Tetragonal Y5CuIn4 from first principles

Y5CuIn4 was built from Y5AgIn4 (P4/mmm) by replacing Ag by Cu.

VASP relaxed the cell in r2SCAN, with PBE PAW potentials (Cu, Y_sv, In_d), a 520 eV cutoff, Gaussian smearing of 0.1 eV. That geometry also served for OFR2 (VASP). A copy was also relaxed with PBEsol (GPAW) and the machine-learned potential PET-OMat-S.

Computing times, on virtual CPUs of a shared Intel Xeon server
Method | k-points | One run
r2SCAN (VASP) | 9×9×2 | not given
r2SCAN (GPAW) | 9×9×2 | 2.4 min on 8 CPUs
PBEsol (GPAW) | 9×9×2 | 1.9 min on 4 CPUs
OFR2 (VASP) | 9×9×2 | not given
PET-OMat-S | n/a | under 1 s on 1 CPU
One run is the wall time to compute the 10-atom cell from scratch, at fixed geometry with those k-points, plus any analysis of its bands, orbitals and charges, which differs between methods.

OFR2 is an orbital-free form of r2SCAN, made for metals, which takes the density's Laplacian in place of the kinetic energy density. The density of states is a broadened average over interpolated bands, and can be 20% or more from the value at the Fermi level itself.

The crystal is tetragonal, P4/mmm (No. 123), with a = 3.535 Å, c = 20.260 Å. Its sites are Y 1a (0, 0, 0), 2g (0, 0, 0.2089), 2g (0, 0, 0.4172); Cu 1d (1/2, 1/2, 1/2); In 2h (1/2, 1/2, 0.1047), 2h (1/2, 1/2, 0.3135).

Method | Formation energy (eV/atom) | Volume per atom (Å³) | Bulk modulus (GPa) | Density of states at E_F (states/eV per atom)
r2SCAN | −0.558 | 25.32 | n/a | 0.56
PBEsol | −0.507 | 24.27 | n/a | 0.69
PET-OMat-S | −0.464 | 25.51 | 58 | n/a
OFR2 | n/a | n/a | n/a | 0.63

It has no band gap in r2SCAN, and the states at the Fermi level are mainly Y d.

At 0 K, PET-OMat-S finds no imaginary vibration in a supercell of 40 atoms.